Relaxed structures: ZrCu2Al

In ZrCu2Al, every Zr atom was replaced by Ru or Pt. Each began in the structure of ZrCu2Al, and the atoms and the lattice relaxed within its symmetry.

ZrCu2Al (Fm-3m), relaxed in r2SCAN (VASP):
{"group": "Fm-3m", "cell": {"a": 6.204}, "sites": [["Al", "4a", 0, 0, 0], ["Cu", "8c", 0.25, 0.25, 0.25], ["Zr", "4b", 0, 0, 0.5]]}

ZrCu2Al (Fm-3m), relaxed in WC (GPAW):
{"group": "Fm-3m", "cell": {"a": 6.183}, "sites": [["Al", "4a", 0, 0, 0], ["Cu", "8c", 0.25, 0.25, 0.25], ["Zr", "4b", 0, 0, 0.5]]}

RuCu2Al (Fm-3m), unstable to distortion according to a learned potential, relaxed in r2SCAN (VASP):
{"group": "Fm-3m", "cell": {"a": 5.873}, "sites": [["Al", "4a", 0, 0, 0], ["Cu", "8c", 0.25, 0.25, 0.25], ["Ru", "4b", 0, 0, 0.5]]}

RuCu2Al (Fm-3m), unstable to distortion according to a learned potential, relaxed in WC (GPAW):
{"group": "Fm-3m", "cell": {"a": 5.874}, "sites": [["Al", "4a", 0, 0, 0], ["Cu", "8c", 0.25, 0.25, 0.25], ["Ru", "4b", 0, 0, 0.5]]}

PtCu2Al (Fm-3m), unstable to distortion according to a learned potential, relaxed in PBEsol (VASP):
{"group": "Fm-3m", "cell": {"a": 5.921}, "sites": [["Al", "4a", 0, 0, 0], ["Cu", "8c", 0.25, 0.25, 0.25], ["Pt", "4b", 0, 0, 0.5]]}

PtCu2Al (Fm-3m), unstable to distortion according to a learned potential, relaxed in WC (GPAW):
{"group": "Fm-3m", "cell": {"a": 5.942}, "sites": [["Al", "4a", 0, 0, 0], ["Cu", "8c", 0.25, 0.25, 0.25], ["Pt", "4b", 0, 0, 0.5]]}

PtCu2Al (Fm-3m), held on the lattice of ZrCu2Al, relaxed in r2SCAN (VASP):
{"group": "Fm-3m", "cell": {"a": 6.204}, "sites": [["Al", "4a", 0, 0, 0], ["Cu", "8c", 0.25, 0.25, 0.25], ["Pt", "4b", 0, 0, 0.5]]}

PtCu2Al (Fm-3m), held on the lattice of ZrCu2Al, relaxed in PBEsol (VASP):
{"group": "Fm-3m", "cell": {"a": 6.175}, "sites": [["Al", "4a", 0, 0, 0], ["Cu", "8c", 0.25, 0.25, 0.25], ["Pt", "4b", 0, 0, 0.5]]}

PtCu2Al (Fm-3m), held on the lattice of ZrCu2Al, relaxed in WC (GPAW):
{"group": "Fm-3m", "cell": {"a": 6.183}, "sites": [["Al", "4a", 0, 0, 0], ["Cu", "8c", 0.25, 0.25, 0.25], ["Pt", "4b", 0, 0, 0.5]]}
